Crystal record: GeSi2C2Sn (I-4m2)

The starting structure is that of SiC (F-43m), with 1/3 of the C replaced by Ge and 1/3 of the Si replaced by Sn in one ordered arrangement.

Structure relaxed by PBE in the program GPAW. Relaxed separately: the machine-learned potential PET-OMAD-S.

Computing times, on virtual CPUs of a shared server
Method | k-points | One run
PBE (GPAW) | 10×10×10 | 6.8 min on 2 CPUs
r2SCAN (VASP) | 10×10×10 | not given
PET-OMAD-S | n/a | under 1 s on 1 CPU
One run is the wall time to compute the 6-atom cell from scratch, at fixed geometry with those k-points, plus any analysis of its bands, orbitals and charges, which differs between methods.

The density of states is a broadened average over interpolated bands, and can be 20% or more from the value at the Fermi level itself. The formation energy's elemental references include diamond-cubic C.

data_GeSi2C2Sn
_symmetry_space_group_name_H-M 'I-4m2'
_symmetry_Int_Tables_number 119
_cell_length_a 3.516
_cell_length_b 3.516
_cell_length_c 15.342
_cell_angle_alpha 90
_cell_angle_beta 90
_cell_angle_gamma 90
loop_
_atom_site_label
_atom_site_fract_x
_atom_site_fract_y
_atom_site_fract_z
C1 0 0 0.3366
Si1 0.5 0 0.0999
Ge1 0 0 0
Sn1 0 0.5 0.25

Property | Method and value
Formation energy (eV/atom) | PBE gives 0.465, PET-OMAD-S gives 0.400
Volume per atom (Å³) | PBE gives 15.80, PET-OMAD-S gives 15.25
Bulk modulus (GPa) | PET-OMAD-S gives 125
Density of states at E_F (states/eV per atom) | PBE gives 0.15

It has no band gap in PBE, and the states at the Fermi level are mainly Si p and Ge p.

At 0 K, PET-OMAD-S finds no imaginary vibration in a supercell of 24 atoms. In PBE it is unstable against its elements.